Relaxed structures: GeO2

In GeO2, one O atom in 16 was replaced by P or Se. All runs used one cell of 24 atoms, in which the atoms and the lattice relaxed.

GeO2 (Pbcn), relaxed in optPBE-vdW (VASP):
{"group": "Pbcn", "cell": {"a": 4.372, "b": 5.416, "c": 4.85}, "sites": [["Ge", "4c", 0, 0.1583, 0.75], ["O", "8d", 0.2325, 0.1123, 0.0786]]}

GeO2 (Pbcn), relaxed in r2SCAN+D3(BJ)-ATM (our DFT code):
{"group": "Pbcn", "cell": {"a": 4.303, "b": 5.317, "c": 4.764}, "sites": [["Ge", "4c", 0, 0.1579, 0.75], ["O", "8d", 0.2322, 0.1132, 0.0794]]}

P substituting for O in GeO2 (Pbcn), 1 in 16, relaxed in r2SCAN (our DFT code):
24
Lattice="-4.3781 -0.1692 4.8418 4.5026 0.1318 4.9483 -4.2533 5.4575 -0.0783" pbc="T T T"
Ge -4.441 4.495 1.146
Ge -2.143 1.86 1.178
O -0.881 0.69 1.985
O -1.15 3.437 2.01
O -3.093 2.112 2.746
O -3.401 4.771 2.979
Ge 0.304 0.98 3.64
Ge -2.011 3.634 3.643
O -5.494 2.053 4.418
O -0.958 2.079 4.4
O -5.95 4.863 4.442
O -0.884 4.796 4.506
P -2.937 0.222 5.191
O -2.987 3.24 5.214
O 1.17 0.691 5.279
O 1.247 3.283 5.282
Ge -1.846 1.973 6.098
Ge -4.151 4.505 6.107
O -0.811 0.698 7.03
O -0.991 3.388 6.988
O -3.176 4.7 7.61
O -3.019 2.049 7.652
Ge 0.226 1.061 8.457
Ge -2.17 3.462 8.541

P substituting for O in GeO2 (Pbcn), 1 in 16, relaxed in PBEsol (our DFT code):
24
Lattice="-4.3249 -0.0925 4.8768 4.5085 0.1415 5.0413 -4.2728 5.4609 -0.0565" pbc="T T T"
Ge -2.13 1.887 1.224
Ge -4.394 4.515 1.186
O -0.854 0.706 2.016
O -1.121 3.488 2.027
O -3.085 2.131 2.791
O -3.396 4.779 3.005
Ge 0.228 0.971 3.679
Ge -2.009 3.679 3.696
O -5.456 2.095 4.462
O -0.963 2.193 4.467
O -5.83 4.941 4.528
O -0.858 4.905 4.583
P -2.84 0.298 5.227
O -3.007 3.342 5.312
O 1.079 0.64 5.351
O 1.246 3.283 5.382
Ge -1.842 2.052 6.201
Ge -4.097 4.62 6.213
O -0.794 0.712 7.112
O -0.963 3.435 7.097
O -3.112 4.797 7.735
O -2.981 2.123 7.766
Ge 0.218 1.006 8.606
Ge -2.111 3.52 8.675

P substituting for O in GeO2 (Pbcn), 1 in 16, relaxed in r2SCAN+D3(BJ)-ATM (our DFT code):
24
Lattice="-4.3623 -0.1631 4.8329 4.4892 0.1314 4.9419 -4.2431 5.4469 -0.0761" pbc="T T T"
Ge -4.421 4.487 1.148
Ge -2.139 1.853 1.176
O -0.878 0.69 1.986
O -1.144 3.432 2.006
O -3.087 2.106 2.741
O -3.392 4.76 2.974
Ge 0.296 0.977 3.632
Ge -2.006 3.63 3.64
O -5.476 2.051 4.412
O -0.955 2.086 4.394
O -5.92 4.86 4.438
O -0.881 4.797 4.5
P -2.921 0.229 5.181
O -2.981 3.24 5.209
O 1.162 0.687 5.269
O 1.241 3.279 5.277
Ge -1.842 1.975 6.091
Ge -4.144 4.499 6.099
O -0.813 0.696 7.018
O -0.986 3.385 6.979
O -3.01 2.053 7.641
O -3.164 4.699 7.599
Ge 0.224 1.049 8.446
Ge -2.158 3.461 8.53

Se substituting for O in GeO2 (Pbcn), 1 in 16, relaxed in r2SCAN (our DFT code):
24
Lattice="-4.4227 0.0065 4.8431 4.4674 0.0796 4.8832 -4.3995 5.463 0.028" pbc="T T T"
Ge -2.268 1.861 1.252
Ge -4.534 4.569 1.319
O -1.186 3.418 2.016
O -1.034 0.664 2.094
O -3.228 2.179 2.79
O -3.371 4.872 2.865
Ge -2.155 3.633 3.614
Ge 0.071 0.902 3.669
O -5.685 2.139 4.495
O -1.085 2.21 4.461
O -5.265 4.754 4.47
O -1.048 4.879 4.491
Se -3.085 0.468 5.087
O 1.041 0.662 5.277
O 1.168 3.324 5.318
O -3.122 3.409 5.26
Ge -4.329 4.584 6.067
Ge -2.061 2.143 6.174
O -0.969 0.762 6.889
O -1.136 3.458 7.038
O -3.377 4.82 7.625
O -3.171 2.187 7.724
Ge -0.163 1.017 8.436
Ge -2.266 3.675 8.622

Se substituting for O in GeO2 (Pbcn), 1 in 16, relaxed in PBEsol (our DFT code):
24
Lattice="-4.4324 0.0065 4.8621 4.4855 0.079 4.91 -4.4137 5.476 0.024" pbc="T T T"
Ge -2.271 1.867 1.259
Ge -4.55 4.584 1.318
O -1.19 3.42 2.025
O -1.029 0.667 2.1
O -3.239 2.188 2.802
O -3.373 4.897 2.866
Ge -2.166 3.641 3.629
Ge 0.076 0.905 3.688
O -5.694 2.151 4.515
O -1.088 2.216 4.483
O -5.273 4.768 4.483
O -1.052 4.893 4.513
Se -3.064 0.452 5.092
O 1.053 0.658 5.302
O 1.168 3.325 5.343
O -3.139 3.407 5.282
Ge -4.341 4.601 6.096
Ge -2.067 2.147 6.204
O -0.971 0.75 6.919
O -1.13 3.461 7.078
O -3.381 4.85 7.662
O -3.18 2.202 7.756
Ge -0.158 1.007 8.477
Ge -2.269 3.682 8.661

Se substituting for O in GeO2 (Pbcn), 1 in 16, relaxed in optPBE-vdW (VASP):
24
Lattice="-4.502 0.0384 4.9351 4.5313 0.0817 4.9619 -4.4899 5.5906 0.0538" pbc="T T T"
Ge -2.32 1.923 1.299
Ge -4.626 4.698 1.377
O -1.042 0.698 2.129
O -1.213 3.503 2.067
O -3.284 2.257 2.856
O -3.444 5.006 2.93
Ge 0.056 0.933 3.747
Ge -2.215 3.727 3.682
O -5.791 2.233 4.606
O -1.115 2.278 4.551
O -5.372 4.901 4.583
O -1.104 5.003 4.584
Se -3.119 0.486 5.144
O 1.055 0.686 5.376
O 1.169 3.403 5.413
O -3.202 3.488 5.36
Ge -4.401 4.699 6.197
Ge -2.11 2.208 6.285
O -1.002 0.811 7.021
O -1.174 3.549 7.174
O -3.442 4.952 7.778
O -3.247 2.262 7.863
Ge -0.237 1.063 8.614
Ge -2.35 3.759 8.773

Se substituting for O in GeO2 (Pbcn), 1 in 16, relaxed in r2SCAN+D3(BJ)-ATM (our DFT code):
24
Lattice="-4.4113 0.0044 4.8336 4.4587 0.0791 4.8763 -4.3885 5.4493 0.0253" pbc="T T T"
Ge -2.26 1.854 1.248
Ge -4.526 4.558 1.313
O -1.181 3.407 2.011
O -1.033 0.661 2.091
O -3.222 2.172 2.784
O -3.36 4.86 2.857
Ge -2.15 3.624 3.607
Ge 0.073 0.9 3.663
O -5.668 2.133 4.485
O -1.079 2.204 4.452
O -5.25 4.741 4.458
O -1.044 4.867 4.483
Se -3.077 0.465 5.078
O 1.042 0.66 5.268
O 1.165 3.313 5.309
O -3.115 3.399 5.25
Ge -4.319 4.572 6.055
Ge -2.054 2.135 6.163
O -0.965 0.755 6.875
O -1.13 3.447 7.027
O -3.365 4.809 7.61
O -3.163 2.18 7.71
Ge -0.154 1.014 8.418
Ge -2.258 3.665 8.607
